Relaxed structures: TiPtCuAl

Films of TiPtCuAl with (110) faces were cut to different thicknesses. Each has the bulk's composition, and bare surfaces. The in-plane lattice was held at the bulk's, and all atoms relaxed.

TiPtCuAl (F-43m), relaxed in r2SCAN+SOC:
{"group": "F-43m", "cell": {"a": 6.109}, "sites": [["Al", "4b", 0, 0, 0.5], ["Cu", "4d", 0.25, 0.25, 0.75], ["Pt", "4c", 0.25, 0.25, 0.25], ["Ti", "4a", 0, 0, 0]]}

The (110) surface of TiPtCuAl (F-43m), 4.3 Å film, relaxed in r2SCAN:
8
Lattice="6.1129 0 0 0 4.3225 0 0 0 15.1525" pbc="T T F"
Ti 3.115 2.161 6.458
Al 6.042 2.161 6.524
Cu 1.51 0 6.55
Pt 4.615 0 6.711
Pt 1.558 2.161 8.441
Al 2.985 0 8.628
Cu 4.567 2.161 8.602
Ti 0.059 0 8.695

The (110) surface of TiPtCuAl (F-43m), 4.3 Å film, relaxed in PBEsol:
8
Lattice="6.0881 0 0 0 4.305 0 0 0 15.1525" pbc="T T F"
Ti 3.098 2.152 6.472
Al 6.021 2.152 6.506
Cu 1.511 0 6.566
Pt 4.59 0 6.707
Pt 1.546 2.152 8.445
Al 2.977 0 8.646
Cu 4.555 2.152 8.586
Ti 0.054 0 8.681

The (110) surface of TiPtCuAl (F-43m), 4.3 Å film, relaxed in r2SCAN+SOC:
8
Lattice="6.1093 0 0 0 4.3199 0 0 0 15.1525" pbc="T T F"
Cu 1.508 0 6.55
Ti 3.116 2.16 6.457
Al 6.037 2.16 6.523
Pt 4.612 0 6.715
Pt 1.558 2.16 8.438
Al 2.982 0 8.629
Cu 4.563 2.16 8.603
Ti 0.061 0 8.696

The (110) surface of TiPtCuAl (F-43m), 6.5 Å film, relaxed in r2SCAN:
12
Lattice="6.1129 0 0 0 4.3225 0 0 0 17.305" pbc="T T F"
Cu 1.498 0 6.465
Ti 3.06 2.161 6.482
Al 6.065 2.161 6.525
Pt 4.571 0 6.667
Ti 0.066 0 8.652
Al 3.062 0 8.652
Pt 1.656 2.161 8.652
Cu 4.561 2.161 8.652
Pt 4.571 0 10.638
Cu 1.498 0 10.84
Ti 3.06 2.161 10.823
Al 6.065 2.161 10.78

The (110) surface of TiPtCuAl (F-43m), 6.5 Å film, relaxed in PBEsol:
12
Lattice="6.0881 0 0 0 4.305 0 0 0 17.305" pbc="T T F"
Cu 1.495 0 6.486
Ti 3.051 2.152 6.493
Al 6.042 2.152 6.53
Pt 4.552 0 6.668
Ti 0.063 0 8.652
Al 3.047 0 8.652
Pt 1.645 2.152 8.652
Cu 4.537 2.152 8.652
Pt 4.552 0 10.637
Cu 1.495 0 10.819
Ti 3.051 2.152 10.812
Al 6.042 2.152 10.775

The (110) surface of TiPtCuAl (F-43m), 6.5 Å film, relaxed in r2SCAN+SOC:
12
Lattice="6.1093 0 0 0 4.3199 0 0 0 17.305" pbc="T T F"
Cu 1.496 0 6.465
Ti 3.061 2.16 6.484
Al 6.061 2.16 6.525
Pt 4.57 0 6.667
Ti 0.064 0 8.652
Al 3.06 0 8.652
Pt 1.654 2.16 8.652
Cu 4.557 2.16 8.652
Pt 4.57 0 10.638
Cu 1.496 0 10.839
Ti 3.061 2.16 10.821
Al 6.061 2.16 10.779

The (110) surface of TiPtCuAl (F-43m), 8.6 Å film, relaxed in r2SCAN:
16
Lattice="6.1129 0 0 0 4.3225 0 0 0 19.4574" pbc="T T F"
Ti 3.093 2.161 6.432
Al 6.04 2.161 6.525
Cu 1.548 0 6.555
Pt 4.558 0 6.665
Pt 1.594 2.161 8.604
Cu 4.532 2.161 8.605
Ti 0.021 0 8.653
Al 3.066 0 8.693
Al 0.01 2.161 10.765
Ti 3.077 2.161 10.805
Cu 1.476 0 10.852
Pt 4.651 0 10.853
Pt 1.501 2.161 12.792
Al 2.983 0 12.932
Cu 4.605 2.161 12.902
Ti 0.036 0 13.026

The (110) surface of TiPtCuAl (F-43m), 8.6 Å film, relaxed in PBEsol:
16
Lattice="6.0881 0 0 0 4.305 0 0 0 19.4574" pbc="T T F"
Ti 3.081 2.152 6.44
Al 6.019 2.152 6.529
Cu 1.55 0 6.585
Pt 4.535 0 6.674
Pt 1.59 2.152 8.6
Cu 4.506 2.152 8.598
Ti 0.018 0 8.659
Al 3.055 0 8.713
Al 0.01 2.152 10.745
Ti 3.062 2.152 10.799
Cu 1.462 0 10.859
Pt 4.634 0 10.857
Pt 1.491 2.152 12.783
Al 2.975 0 12.928
Cu 4.594 2.152 12.873
Ti 0.037 0 13.018

The (110) surface of TiPtCuAl (F-43m), 8.6 Å film, relaxed in r2SCAN+SOC:
16
Lattice="6.1093 0 0 0 4.3199 0 0 0 19.4574" pbc="T T F"
Ti 3.094 2.16 6.433
Al 6.034 2.16 6.527
Cu 1.551 0 6.56
Pt 4.555 0 6.667
Pt 1.593 2.16 8.6
Cu 4.527 2.16 8.604
Ti 0.019 0 8.653
Al 3.065 0 8.696
Al 0.01 2.16 10.762
Ti 3.074 2.16 10.804
Cu 1.472 0 10.853
Pt 4.648 0 10.857
Pt 1.5 2.16 12.79
Al 2.979 0 12.93
Cu 4.605 2.16 12.897
Ti 0.039 0 13.025

The (110) surface of TiPtCuAl (F-43m), 10.8 Å film, relaxed in r2SCAN:
20
Lattice="6.1129 0 0 0 4.3225 0 0 0 21.6099" pbc="T T F"
Ti 3.086 2.161 6.444
Cu 1.538 0 6.529
Al 6.031 2.161 6.527
Pt 4.564 0 6.657
Ti 0.027 0 8.634
Pt 1.588 2.161 8.604
Al 3.059 0 8.658
Cu 4.553 2.161 8.652
Cu 1.524 0 10.805
Pt 4.585 0 10.805
Al 0.021 2.161 10.805
Ti 3.048 2.161 10.805
Ti 0.027 0 12.976
Al 3.059 0 12.951
Pt 1.588 2.161 13.006
Cu 4.553 2.161 12.958
Pt 4.564 0 14.952
Cu 1.538 0 15.081
Al 6.031 2.161 15.083
Ti 3.086 2.161 15.166

The (110) surface of TiPtCuAl (F-43m), 10.8 Å film, relaxed in PBEsol:
20
Lattice="6.0881 0 0 0 4.305 0 0 0 21.6099" pbc="T T F"
Ti 3.075 2.152 6.461
Al 6.009 2.152 6.538
Cu 1.54 0 6.56
Pt 4.541 0 6.668
Ti 0.026 0 8.639
Pt 1.58 2.152 8.61
Al 3.047 0 8.677
Cu 4.531 2.152 8.655
Cu 1.51 0 10.805
Pt 4.573 0 10.805
Al 0.022 2.152 10.805
Ti 3.035 2.152 10.805
Al 3.047 0 12.933
Ti 0.026 0 12.97
Pt 1.58 2.152 13
Cu 4.531 2.152 12.954
Pt 4.541 0 14.942
Cu 1.54 0 15.05
Ti 3.075 2.152 15.149
Al 6.009 2.152 15.072

The (110) surface of TiPtCuAl (F-43m), 10.8 Å film, relaxed in r2SCAN+SOC:
20
Lattice="6.1093 0 0 0 4.3199 0 0 0 21.6099" pbc="T T F"
Ti 3.088 2.16 6.446
Cu 1.54 0 6.534
Al 6.025 2.16 6.531
Pt 4.562 0 6.659
Ti 0.026 0 8.635
Pt 1.587 2.16 8.603
Al 3.057 0 8.66
Cu 4.548 2.16 8.654
Cu 1.522 0 10.805
Pt 4.584 0 10.805
Al 0.021 2.16 10.805
Ti 3.046 2.16 10.805
Al 3.057 0 12.949
Ti 0.026 0 12.975
Pt 1.587 2.16 13.007
Cu 4.548 2.16 12.956
Pt 4.562 0 14.951
Cu 1.54 0 15.076
Al 6.025 2.16 15.079
Ti 3.088 2.16 15.164
